Cs2InBiBr5Cl (I4mm)

This crystal was modelled from Cs2InBiCl6 (Fm-3m) by replacing 83.3% of the Cl by Br in an ordered pattern.

We optimised the atoms and lattice with plane-wave PBE in Quantum ESPRESSO, keeping the symmetry. We then ran the hybrid HSE06 (VASP) on the result. For comparison we relaxed it with the machine-learned potential PET-OMat-S.

Computing times, on virtual CPUs of a shared server
Method | k-points | One run
PBE (Quantum ESPRESSO) | 4×4×4 | 3.6 min on 6 CPUs
HSE06 (VASP) | 2×2×2 | not given
PET-OMat-S | n/a | under 1 s on 1 CPU
One run is the wall time to compute the 10-atom cell from scratch, at fixed geometry with those k-points, plus any analysis of its bands, orbitals and charges, which differs between methods.

A machine-learned potential finds that this structure, once disturbed, distorts and gains at least 12 meV per atom. Spin-orbit coupling is left out of the properties listed below, though the crystal holds Bi. The formation energy's elemental references include the Br2 molecule.

The crystal is tetragonal (I4mm). Its primitive cell in fractional coordinates:
a, b, c = 8.375, 8.471, 8.375 Å; α, β, γ = 59.62°, 60.76°, 59.62°
Br 0.7546 0.2454 0.2374
Br 0.2374 0.2454 0.7546
Br 0.2374 0.7626 0.7546
Br 0.2416 0.7584 0.2416
Br 0.7546 0.7626 0.2374
Cl 0.7612 0.2388 0.7612
In 0.5085 0.4915 0.5085
Cs 0.7545 0.7455 0.7545
Cs 0.2545 0.2455 0.2545
Bi 0.9959 0.0041 0.9959

In has 5 Br at 3.10 to 3.12 and 1 Cl at 2.96 Å; Bi has 5 Br at 2.88 to 2.89 and 1 Cl at 2.75 Å.

Band gap (eV): PBE gives 0.94, HSE06 gives 1.36
Formation energy (eV/atom): PBE gives −1.329, PET-OMat-S gives −1.377
Volume per atom (Å³): PBE gives 42.00, PET-OMat-S gives 42.33

In PBE the gap is direct; the valence edge is mainly Br p and In s; the conduction edge is mainly Bi p and In p. Local-orbital PBE+SOC in the program SIESTA disagrees on the band gap, giving 0.07 eV.

At 0 K, PET-OMat-S finds it unstable, with imaginary vibration at the zone centre (down to 30i cm⁻¹).